Relaxed structures: ZnSnP14

A uniaxial stress strained ZnSnP14 along [010]. Positive strain is tensile. Indices refer to the conventional cell of the ordered crystal (Pnma). The atoms and the rest of the lattice relaxed, so that the only stress is the imposed one.

ZnSnP14 (Pnma), relaxed in HSE06 (our DFT code):
{"group": "Pnma", "cell": {"a": 12.993, "b": 9.793, "c": 10.689}, "sites": [["P", "4c", 0.0258, 0.25, 0.8448], ["P", "4c", 0.0476, 0.75, 0.7231], ["P", "4c", 0.0941, 0.25, 0.3942], ["P", "4c", 0.1808, 0.75, 0.3461], ["P", "8d", 0.024, 0.5773, 0.8519], ["P", "8d", 0.0569, 0.0828, 0.7131], ["P", "8d", 0.0858, 0.5778, 0.4101], ["P", "8d", 0.1417, 0.0509, 0.1254], ["P", "8d", 0.1848, 0.078, 0.3211], ["Sn", "4c", 0.1732, 0.75, 0.0923], ["Zn", "4c", 0.1737, 0.25, 0.9939]]}

ZnSnP14 (Pnma), relaxed in PBEsol (our DFT code):
{"group": "Pnma", "cell": {"a": 12.355, "b": 9.809, "c": 10.177}, "sites": [["P", "4c", 0.0364, 0.25, 0.8456], ["P", "4c", 0.0666, 0.75, 0.7191], ["P", "4c", 0.0778, 0.25, 0.4123], ["P", "4c", 0.1721, 0.75, 0.362], ["P", "8d", 0.0352, 0.5774, 0.8541], ["P", "8d", 0.0676, 0.58, 0.4276], ["P", "8d", 0.0775, 0.0829, 0.7092], ["P", "8d", 0.1412, 0.0485, 0.1343], ["P", "8d", 0.1781, 0.0772, 0.3434], ["Sn", "4c", 0.176, 0.75, 0.0972], ["Zn", "4c", 0.1791, 0.25, 0.0107]]}

ZnSnP14 (Pnma), relaxed in r2SCAN (our DFT code):
{"group": "Pnma", "cell": {"a": 12.914, "b": 9.826, "c": 10.694}, "sites": [["P", "4c", 0.0267, 0.25, 0.8455], ["P", "4c", 0.0489, 0.75, 0.7229], ["P", "4c", 0.0943, 0.25, 0.3952], ["P", "4c", 0.1825, 0.75, 0.348], ["P", "8d", 0.0243, 0.5775, 0.8521], ["P", "8d", 0.0581, 0.0828, 0.7134], ["P", "8d", 0.0863, 0.5778, 0.411], ["P", "8d", 0.1432, 0.0521, 0.1252], ["P", "8d", 0.1862, 0.0783, 0.3218], ["Sn", "4c", 0.1748, 0.75, 0.0941], ["Zn", "4c", 0.1731, 0.25, 0.9951]]}

ZnSnP14 (Pnma), relaxed in WC (SIESTA):
{"group": "Pnma", "cell": {"a": 12.323, "b": 9.882, "c": 10.228}, "sites": [["P", "4c", 0.0371, 0.25, 0.8468], ["P", "4c", 0.0688, 0.75, 0.7198], ["P", "4c", 0.077, 0.25, 0.4129], ["P", "4c", 0.172, 0.75, 0.3618], ["P", "8d", 0.0362, 0.5774, 0.8558], ["P", "8d", 0.0666, 0.5802, 0.4282], ["P", "8d", 0.0798, 0.0829, 0.7101], ["P", "8d", 0.1425, 0.0474, 0.1344], ["P", "8d", 0.1794, 0.0771, 0.3446], ["Sn", "4c", 0.1783, 0.75, 0.0963], ["Zn", "4c", 0.1809, 0.25, 0.0137]]}

ZnSnP14 (Pnma), -3% uniaxial strain along [010], relaxed in HSE06 (our DFT code):
{"group": "Pnma", "cell": {"a": 13.04, "b": 9.502, "c": 10.804}, "sites": [["P", "4c", 0.0242, 0.25, 0.8447], ["P", "4c", 0.0474, 0.75, 0.7216], ["P", "4c", 0.0953, 0.25, 0.3925], ["P", "4c", 0.1823, 0.75, 0.3418], ["P", "8d", 0.0241, 0.5778, 0.8513], ["P", "8d", 0.056, 0.0829, 0.7128], ["P", "8d", 0.0874, 0.5771, 0.4077], ["P", "8d", 0.1407, 0.0513, 0.1239], ["P", "8d", 0.1858, 0.0781, 0.3167], ["Sn", "4c", 0.1739, 0.75, 0.0899], ["Zn", "4c", 0.1734, 0.25, 0.9883]]}

ZnSnP14 (Pnma), -3% uniaxial strain along [010], relaxed in PBEsol (our DFT code):
{"group": "Pnma", "cell": {"a": 12.403, "b": 9.515, "c": 10.367}, "sites": [["P", "4c", 0.0329, 0.25, 0.8453], ["P", "4c", 0.0648, 0.75, 0.7188], ["P", "4c", 0.0809, 0.25, 0.4075], ["P", "4c", 0.1758, 0.75, 0.3544], ["P", "8d", 0.0347, 0.5772, 0.8538], ["P", "8d", 0.0724, 0.5795, 0.4228], ["P", "8d", 0.0743, 0.0833, 0.7092], ["P", "8d", 0.1407, 0.049, 0.1311], ["P", "8d", 0.1809, 0.0776, 0.3352], ["Sn", "4c", 0.1782, 0.75, 0.0934], ["Zn", "4c", 0.1777, 0.25, 0.0023]]}

ZnSnP14 (Pnma), -3% uniaxial strain along [010], relaxed in r2SCAN (our DFT code):
{"group": "Pnma", "cell": {"a": 12.956, "b": 9.53, "c": 10.802}, "sites": [["P", "4c", 0.0253, 0.25, 0.8451], ["P", "4c", 0.0489, 0.75, 0.7212], ["P", "4c", 0.0953, 0.25, 0.3938], ["P", "4c", 0.184, 0.75, 0.3441], ["P", "8d", 0.0246, 0.5778, 0.8513], ["P", "8d", 0.0573, 0.0829, 0.7128], ["P", "8d", 0.088, 0.5771, 0.409], ["P", "8d", 0.142, 0.0523, 0.1238], ["P", "8d", 0.187, 0.0785, 0.3177], ["Sn", "4c", 0.1754, 0.75, 0.0918], ["Zn", "4c", 0.1727, 0.25, 0.9897]]}

ZnSnP14 (Pnma), -3% uniaxial strain along [010], relaxed in WC (SIESTA):
{"group": "Pnma", "cell": {"a": 12.364, "b": 9.588, "c": 10.402}, "sites": [["P", "4c", 0.0341, 0.25, 0.8458], ["P", "4c", 0.0676, 0.75, 0.7191], ["P", "4c", 0.0794, 0.25, 0.4089], ["P", "4c", 0.1751, 0.75, 0.3549], ["P", "8d", 0.0361, 0.5773, 0.8552], ["P", "8d", 0.0707, 0.5797, 0.4243], ["P", "8d", 0.0773, 0.0832, 0.7094], ["P", "8d", 0.1417, 0.0479, 0.1317], ["P", "8d", 0.1817, 0.0776, 0.3373], ["Sn", "4c", 0.1802, 0.75, 0.0929], ["Zn", "4c", 0.1795, 0.25, 0.0054]]}

ZnSnP14 (Pnma), -1.5% uniaxial strain along [010], relaxed in HSE06 (our DFT code):
{"group": "Pnma", "cell": {"a": 13.018, "b": 9.649, "c": 10.749}, "sites": [["P", "4c", 0.0249, 0.25, 0.8447], ["P", "4c", 0.0474, 0.75, 0.7225], ["P", "4c", 0.0947, 0.25, 0.3932], ["P", "4c", 0.1818, 0.75, 0.3438], ["P", "8d", 0.024, 0.5774, 0.8517], ["P", "8d", 0.0563, 0.0829, 0.7129], ["P", "8d", 0.0868, 0.5775, 0.4088], ["P", "8d", 0.1412, 0.051, 0.1245], ["P", "8d", 0.1854, 0.0781, 0.3188], ["Sn", "4c", 0.1736, 0.75, 0.0911], ["Zn", "4c", 0.1734, 0.25, 0.991]]}

ZnSnP14 (Pnma), -1.5% uniaxial strain along [010], relaxed in PBEsol (our DFT code):
{"group": "Pnma", "cell": {"a": 12.382, "b": 9.662, "c": 10.274}, "sites": [["P", "4c", 0.0344, 0.25, 0.8455], ["P", "4c", 0.0654, 0.75, 0.7189], ["P", "4c", 0.0797, 0.25, 0.4097], ["P", "4c", 0.1741, 0.75, 0.3581], ["P", "8d", 0.0348, 0.5773, 0.8539], ["P", "8d", 0.0702, 0.5798, 0.4252], ["P", "8d", 0.0757, 0.0832, 0.7091], ["P", "8d", 0.141, 0.0486, 0.1325], ["P", "8d", 0.1797, 0.0773, 0.339], ["Sn", "4c", 0.1772, 0.75, 0.0953], ["Zn", "4c", 0.1782, 0.25, 0.0064]]}

ZnSnP14 (Pnma), -1.5% uniaxial strain along [010], relaxed in r2SCAN (our DFT code):
{"group": "Pnma", "cell": {"a": 12.938, "b": 9.677, "c": 10.751}, "sites": [["P", "4c", 0.0259, 0.25, 0.8453], ["P", "4c", 0.0487, 0.75, 0.7223], ["P", "4c", 0.095, 0.25, 0.3942], ["P", "4c", 0.1834, 0.75, 0.3458], ["P", "8d", 0.0243, 0.5776, 0.8517], ["P", "8d", 0.0575, 0.0828, 0.7132], ["P", "8d", 0.0874, 0.5774, 0.4097], ["P", "8d", 0.1427, 0.0521, 0.1243], ["P", "8d", 0.1867, 0.0784, 0.3195], ["Sn", "4c", 0.1751, 0.75, 0.0927], ["Zn", "4c", 0.1728, 0.25, 0.9923]]}

ZnSnP14 (Pnma), -1.5% uniaxial strain along [010], relaxed in WC (SIESTA):
{"group": "Pnma", "cell": {"a": 12.345, "b": 9.736, "c": 10.317}, "sites": [["P", "4c", 0.0355, 0.25, 0.8464], ["P", "4c", 0.0681, 0.75, 0.7194], ["P", "4c", 0.0783, 0.25, 0.4107], ["P", "4c", 0.1737, 0.75, 0.3583], ["P", "8d", 0.0361, 0.5773, 0.8555], ["P", "8d", 0.0688, 0.58, 0.4262], ["P", "8d", 0.0784, 0.0831, 0.7098], ["P", "8d", 0.1421, 0.0476, 0.133], ["P", "8d", 0.1806, 0.0773, 0.3408], ["Sn", "4c", 0.1794, 0.75, 0.0946], ["Zn", "4c", 0.1801, 0.25, 0.0095]]}

ZnSnP14 (Pnma), +1.5% uniaxial strain along [010], relaxed in HSE06 (our DFT code):
{"group": "Pnma", "cell": {"a": 12.968, "b": 9.942, "c": 10.622}, "sites": [["P", "4c", 0.0268, 0.25, 0.8449], ["P", "4c", 0.0481, 0.75, 0.7235], ["P", "4c", 0.093, 0.25, 0.3958], ["P", "4c", 0.1797, 0.75, 0.3487], ["P", "8d", 0.0242, 0.5772, 0.852], ["P", "8d", 0.0578, 0.0829, 0.7131], ["P", "8d", 0.0843, 0.5782, 0.4119], ["P", "8d", 0.142, 0.051, 0.1266], ["P", "8d", 0.1839, 0.0779, 0.324], ["Sn", "4c", 0.1728, 0.75, 0.0939], ["Zn", "4c", 0.174, 0.25, 0.9971]]}

ZnSnP14 (Pnma), +1.5% uniaxial strain along [010], relaxed in PBEsol (our DFT code):
{"group": "Pnma", "cell": {"a": 12.329, "b": 9.956, "c": 10.08}, "sites": [["P", "4c", 0.0382, 0.25, 0.8458], ["P", "4c", 0.0676, 0.75, 0.7195], ["P", "4c", 0.076, 0.25, 0.4147], ["P", "4c", 0.1701, 0.75, 0.3658], ["P", "8d", 0.0354, 0.5776, 0.8545], ["P", "8d", 0.0652, 0.5801, 0.4297], ["P", "8d", 0.079, 0.0826, 0.7094], ["P", "8d", 0.1415, 0.0488, 0.136], ["P", "8d", 0.1768, 0.0773, 0.3477], ["Sn", "4c", 0.1748, 0.75, 0.099], ["Zn", "4c", 0.1799, 0.25, 0.0147]]}

ZnSnP14 (Pnma), +1.5% uniaxial strain along [010], relaxed in r2SCAN (our DFT code):
{"group": "Pnma", "cell": {"a": 12.886, "b": 9.972, "c": 10.633}, "sites": [["P", "4c", 0.0276, 0.25, 0.8457], ["P", "4c", 0.0494, 0.75, 0.7234], ["P", "4c", 0.0933, 0.25, 0.3965], ["P", "4c", 0.1815, 0.75, 0.3504], ["P", "8d", 0.0245, 0.5774, 0.8524], ["P", "8d", 0.0589, 0.0828, 0.7136], ["P", "8d", 0.085, 0.5781, 0.4123], ["P", "8d", 0.1435, 0.0524, 0.1263], ["P", "8d", 0.1855, 0.0784, 0.3243], ["Sn", "4c", 0.1745, 0.75, 0.0955], ["Zn", "4c", 0.1734, 0.25, 0.998]]}

ZnSnP14 (Pnma), +1.5% uniaxial strain along [010], relaxed in WC (SIESTA):
{"group": "Pnma", "cell": {"a": 12.3, "b": 10.032, "c": 10.139}, "sites": [["P", "4c", 0.0387, 0.25, 0.8472], ["P", "4c", 0.0696, 0.75, 0.7201], ["P", "4c", 0.0758, 0.25, 0.4149], ["P", "4c", 0.1702, 0.75, 0.3653], ["P", "8d", 0.0362, 0.5776, 0.8562], ["P", "8d", 0.0646, 0.5803, 0.43], ["P", "8d", 0.0811, 0.0827, 0.7105], ["P", "8d", 0.1429, 0.0476, 0.1358], ["P", "8d", 0.1784, 0.077, 0.3483], ["Sn", "4c", 0.1773, 0.75, 0.0979], ["Zn", "4c", 0.1817, 0.25, 0.0177]]}

ZnSnP14 (Pnma), +3% uniaxial strain along [010], relaxed in HSE06 (our DFT code):
{"group": "Pnma", "cell": {"a": 12.94, "b": 10.089, "c": 10.552}, "sites": [["P", "4c", 0.028, 0.25, 0.8449], ["P", "4c", 0.0488, 0.75, 0.7235], ["P", "4c", 0.0918, 0.25, 0.3976], ["P", "4c", 0.1783, 0.75, 0.3516], ["P", "8d", 0.0245, 0.5773, 0.8521], ["P", "8d", 0.0588, 0.0828, 0.7131], ["P", "8d", 0.0828, 0.5785, 0.4137], ["P", "8d", 0.1422, 0.0513, 0.1281], ["P", "8d", 0.1829, 0.078, 0.3271], ["Sn", "4c", 0.1723, 0.75, 0.0955], ["Zn", "4c", 0.1744, 0.25, 0.0004]]}

ZnSnP14 (Pnma), +3% uniaxial strain along [010], relaxed in PBEsol (our DFT code):
{"group": "Pnma", "cell": {"a": 12.305, "b": 10.103, "c": 9.999}, "sites": [["P", "4c", 0.0395, 0.25, 0.8461], ["P", "4c", 0.0683, 0.75, 0.7198], ["P", "4c", 0.0748, 0.25, 0.4167], ["P", "4c", 0.1684, 0.75, 0.3689], ["P", "8d", 0.0354, 0.5778, 0.8549], ["P", "8d", 0.0635, 0.5801, 0.4312], ["P", "8d", 0.0802, 0.0823, 0.7099], ["P", "8d", 0.1419, 0.0493, 0.1373], ["P", "8d", 0.1759, 0.0773, 0.3512], ["Sn", "4c", 0.174, 0.75, 0.1004], ["Zn", "4c", 0.1806, 0.25, 0.018]]}

ZnSnP14 (Pnma), +3% uniaxial strain along [010], relaxed in r2SCAN (our DFT code):
{"group": "Pnma", "cell": {"a": 12.853, "b": 10.119, "c": 10.567}, "sites": [["P", "4c", 0.0286, 0.25, 0.8459], ["P", "4c", 0.05, 0.75, 0.7236], ["P", "4c", 0.0921, 0.25, 0.3981], ["P", "4c", 0.1802, 0.75, 0.3531], ["P", "8d", 0.0248, 0.5775, 0.8526], ["P", "8d", 0.0599, 0.0829, 0.7138], ["P", "8d", 0.0835, 0.5784, 0.414], ["P", "8d", 0.1438, 0.0528, 0.1276], ["P", "8d", 0.1846, 0.0784, 0.3272], ["Sn", "4c", 0.1742, 0.75, 0.0971], ["Zn", "4c", 0.1738, 0.25, 0.0011]]}

ZnSnP14 (Pnma), +3% uniaxial strain along [010], relaxed in WC (SIESTA):
{"group": "Pnma", "cell": {"a": 12.282, "b": 10.181, "c": 10.064}, "sites": [["P", "4c", 0.0396, 0.25, 0.8477], ["P", "4c", 0.0697, 0.75, 0.7206], ["P", "4c", 0.0753, 0.25, 0.4164], ["P", "4c", 0.169, 0.75, 0.3679], ["P", "8d", 0.0359, 0.5778, 0.8568], ["P", "8d", 0.0635, 0.5803, 0.4311], ["P", "8d", 0.0817, 0.0825, 0.7111], ["P", "8d", 0.1436, 0.0479, 0.1367], ["P", "8d", 0.1779, 0.077, 0.3511], ["Sn", "4c", 0.1767, 0.75, 0.0991], ["Zn", "4c", 0.1822, 0.25, 0.0209]]}

ZnSnP14 (Pnma), +3% uniaxial strain along [010], other dimensions held, relaxed in HSE06 (our DFT code):
{"group": "Pnma", "cell": {"a": 12.996, "b": 10.089, "c": 10.685}, "sites": [["P", "4c", 0.0261, 0.25, 0.8453], ["P", "4c", 0.0464, 0.75, 0.7254], ["P", "4c", 0.0944, 0.25, 0.3931], ["P", "4c", 0.1805, 0.75, 0.3483], ["P", "8d", 0.0231, 0.5772, 0.8526], ["P", "8d", 0.056, 0.0828, 0.7148], ["P", "8d", 0.0858, 0.5779, 0.4094], ["P", "8d", 0.1427, 0.0517, 0.1259], ["P", "8d", 0.1847, 0.0782, 0.3222], ["Sn", "4c", 0.1731, 0.75, 0.095], ["Zn", "4c", 0.1733, 0.25, 0.9977]]}

ZnSnP14 (Pnma), +3% uniaxial strain along [010], other dimensions held, relaxed in PBEsol (our DFT code):
{"group": "Pnma", "cell": {"a": 12.359, "b": 10.103, "c": 10.176}, "sites": [["P", "4c", 0.0379, 0.25, 0.8449], ["P", "4c", 0.0674, 0.75, 0.7202], ["P", "4c", 0.0757, 0.25, 0.4137], ["P", "4c", 0.17, 0.75, 0.3675], ["P", "8d", 0.0354, 0.5775, 0.8534], ["P", "8d", 0.0654, 0.5798, 0.4289], ["P", "8d", 0.0783, 0.0827, 0.7101], ["P", "8d", 0.1411, 0.0501, 0.1373], ["P", "8d", 0.176, 0.0778, 0.3474], ["Sn", "4c", 0.1749, 0.75, 0.103], ["Zn", "4c", 0.1788, 0.25, 0.0156]]}

ZnSnP14 (Pnma), +3% uniaxial strain along [010], other dimensions held, relaxed in r2SCAN (our DFT code):
{"group": "Pnma", "cell": {"a": 12.912, "b": 10.119, "c": 10.695}, "sites": [["P", "4c", 0.027, 0.25, 0.846], ["P", "4c", 0.048, 0.75, 0.7249], ["P", "4c", 0.0942, 0.25, 0.3943], ["P", "4c", 0.1821, 0.75, 0.3504], ["P", "8d", 0.0236, 0.5774, 0.8528], ["P", "8d", 0.0574, 0.0828, 0.7151], ["P", "8d", 0.086, 0.5779, 0.4104], ["P", "8d", 0.144, 0.0532, 0.126], ["P", "8d", 0.186, 0.0786, 0.323], ["Sn", "4c", 0.1748, 0.75, 0.097], ["Zn", "4c", 0.1728, 0.25, 0.9988]]}

ZnSnP14 (Pnma), +3% uniaxial strain along [010], other dimensions held, relaxed in WC (SIESTA):
{"group": "Pnma", "cell": {"a": 12.325, "b": 10.181, "c": 10.22}, "sites": [["P", "4c", 0.0383, 0.25, 0.8467], ["P", "4c", 0.0692, 0.75, 0.7212], ["P", "4c", 0.0754, 0.25, 0.414], ["P", "4c", 0.1702, 0.75, 0.3669], ["P", "8d", 0.036, 0.5775, 0.8556], ["P", "8d", 0.0648, 0.5801, 0.4292], ["P", "8d", 0.0803, 0.0828, 0.7113], ["P", "8d", 0.1429, 0.0488, 0.1369], ["P", "8d", 0.1777, 0.0776, 0.3482], ["Sn", "4c", 0.1775, 0.75, 0.1014], ["Zn", "4c", 0.1807, 0.25, 0.0189]]}
